Relaxed structures: Ba3Ni2O6

Biaxial strain was applied to Ba3Ni2O6 in the (100) plane. Positive strain is tensile. Indices refer to the conventional cell of the ordered crystal (I4/mmm). The atoms and the rest of the lattice relaxed, so that the only stress is the imposed one.

Ba3Ni2O6 (I4/mmm), spin-polarized, relaxed in PBEsol (Quantum ESPRESSO):
{"group": "I4/mmm", "cell": {"a": 3.87, "c": 21.41}, "sites": [["Ba", "2a", 0, 0, 0], ["Ba", "4e", 0, 0, 0.1811], ["Ni", "4e", 0, 0, 0.3964], ["O", "4e", 0, 0, 0.3077], ["O", "8g", 0, 0.5, 0.0883]]}

Ba3Ni2O6 (I4/mmm), -0.8% biaxial strain in the (100) plane, spin-polarized, relaxed in r2SCAN (VASP):
{"group": "Immm", "cell": {"a": 3.871, "b": 3.933, "c": 21.409}, "sites": [["Ba", "2b", 0, 0.5, 0.5], ["Ba", "4j", 0, 0.5, 0.3185], ["Ni", "4j", 0, 0.5, 0.1036], ["O", "4i", 0, 0, 0.0886], ["O", "4i", 0, 0, 0.4122], ["O", "4j", 0, 0.5, 0.1925]]}

Ba3Ni2O6 (I4/mmm), -0.8% biaxial strain in the (100) plane, spin-polarized, relaxed in PBEsol (Quantum ESPRESSO):
{"group": "Immm", "cell": {"a": 3.84, "b": 3.904, "c": 21.241}, "sites": [["Ba", "2a", 0, 0, 0], ["Ba", "4i", 0, 0, 0.1813], ["Ni", "4i", 0, 0, 0.3966], ["O", "4i", 0, 0, 0.3075], ["O", "4j", 0, 0.5, 0.088], ["O", "4j", 0, 0.5, 0.4111]]}

Ba3Ni2O6 (I4/mmm), -1.6% biaxial strain in the (100) plane, spin-polarized, relaxed in r2SCAN (VASP):
{"group": "Immm", "cell": {"a": 3.839, "b": 3.965, "c": 21.236}, "sites": [["Ba", "2b", 0, 0.5, 0.5], ["Ba", "4j", 0, 0.5, 0.3183], ["Ni", "4j", 0, 0.5, 0.1033], ["O", "4i", 0, 0, 0.0891], ["O", "4i", 0, 0, 0.4126], ["O", "4j", 0, 0.5, 0.1927]]}

Ba3Ni2O6 (I4/mmm), -1.6% biaxial strain in the (100) plane, spin-polarized, relaxed in PBEsol (Quantum ESPRESSO) (doubtful):
{"group": "Immm", "cell": {"a": 3.809, "b": 3.946, "c": 21.07}, "sites": [["Ba", "2b", 0, 0.5, 0.5], ["Ba", "4j", 0, 0.5, 0.3186], ["Ni", "4j", 0, 0.5, 0.1032], ["O", "4i", 0, 0, 0.09], ["O", "4i", 0, 0, 0.4125], ["O", "4j", 0, 0.5, 0.1924]]}

Ba3Ni2O6 (I4/mmm), -2.4% biaxial strain in the (100) plane, spin-polarized, relaxed in r2SCAN (VASP):
{"group": "Immm", "cell": {"a": 3.808, "b": 3.999, "c": 21.063}, "sites": [["Ba", "2b", 0, 0.5, 0.5], ["Ba", "4j", 0, 0.5, 0.3182], ["Ni", "4j", 0, 0.5, 0.103], ["O", "4i", 0, 0, 0.0895], ["O", "4i", 0, 0, 0.4131], ["O", "4j", 0, 0.5, 0.1928]]}

Ba3Ni2O6 (I4/mmm), -2.4% biaxial strain in the (100) plane, spin-polarized, relaxed in PBEsol (Quantum ESPRESSO) (doubtful):
{"group": "Immm", "cell": {"a": 3.778, "b": 3.986, "c": 20.899}, "sites": [["Ba", "2b", 0, 0.5, 0.5], ["Ba", "4j", 0, 0.5, 0.3183], ["Ni", "4j", 0, 0.5, 0.1029], ["O", "4i", 0, 0, 0.0908], ["O", "4i", 0, 0, 0.4131], ["O", "4j", 0, 0.5, 0.1924]]}

Ba3Ni2O6 (I4/mmm), -2.4% biaxial strain in the (100) plane, other dimensions held, spin-polarized, relaxed in r2SCAN (VASP):
{"group": "Immm", "cell": {"a": 3.808, "b": 3.902, "c": 21.063}, "sites": [["Ba", "2b", 0, 0.5, 0.5], ["Ba", "4j", 0, 0.5, 0.3178], ["Ni", "4j", 0, 0.5, 0.103], ["O", "4i", 0, 0, 0.0888], ["O", "4i", 0, 0, 0.4125], ["O", "4j", 0, 0.5, 0.193]]}

Ba3Ni2O6 (I4/mmm), -2.4% biaxial strain in the (100) plane, other dimensions held, spin-polarized, relaxed in PBEsol (Quantum ESPRESSO):
{"group": "Immm", "cell": {"a": 3.778, "b": 3.871, "c": 20.899}, "sites": [["Ba", "2b", 0, 0.5, 0.5], ["Ba", "4j", 0, 0.5, 0.3179], ["Ni", "4j", 0, 0.5, 0.1029], ["O", "4i", 0, 0, 0.0893], ["O", "4i", 0, 0, 0.4123], ["O", "4j", 0, 0.5, 0.1931]]}
